Crystal record: W3VGeSi7 (I4mm)

This crystal was built from W3MoGeSi7 (I4mm; itself made from WSi2 by substitution) by replacing Mo by V.

Structure relaxed by PBE in the program GPAW. Relaxed separately: the machine-learned potential PET-OMAD-S.

Computing times, on virtual CPUs of a shared server
Method | k-points | One run
PBE (GPAW) | 7×7×7 | 3.5 min on 8 CPUs
r2SCAN (VASP) | 7×7×7 | not given
PET-OMAD-S | n/a | under 1 s on 1 CPU
One run is the wall time to compute the 12-atom cell from scratch, at fixed geometry with those k-points, plus any analysis of its bands, orbitals and charges, which differs between methods.

The density of states is a broadened average over interpolated bands, and can be 20% or more from the value at the Fermi level itself.

data_W3VGeSi7
_symmetry_space_group_name_H-M 'I4mm'
_symmetry_Int_Tables_number 107
_cell_length_a 4.564
_cell_length_b 4.564
_cell_length_c 15.834
_cell_angle_alpha 90
_cell_angle_beta 90
_cell_angle_gamma 90
loop_
_atom_site_label
_atom_site_fract_x
_atom_site_fract_y
_atom_site_fract_z
Si1 0 0.5 0.3297
Si2 0 0.5 0.1682
Si3 0 0 0.5864
Si4 0 0 0.4185
Si5 0 0 0.084
Ge1 0 0 0.9132
V1 0 0 0.7485
W1 0 0.5 0.0016
W2 0 0 0.2504

Property | Method and value
Formation energy (eV/atom) | PBE gives −0.302, PET-OMAD-S gives −0.415
Volume per atom (Å³) | PBE gives 13.74, PET-OMAD-S gives 13.37
Bulk modulus (GPa) | PET-OMAD-S gives 202
Density of states within 0.4 eV of E_F (states/eV per atom) | PBE gives 0.26

It has no band gap in PBE, and the states at the Fermi level are mainly W d and V d.

At 0 K, PET-OMAD-S finds no imaginary vibration in a supercell of 48 atoms.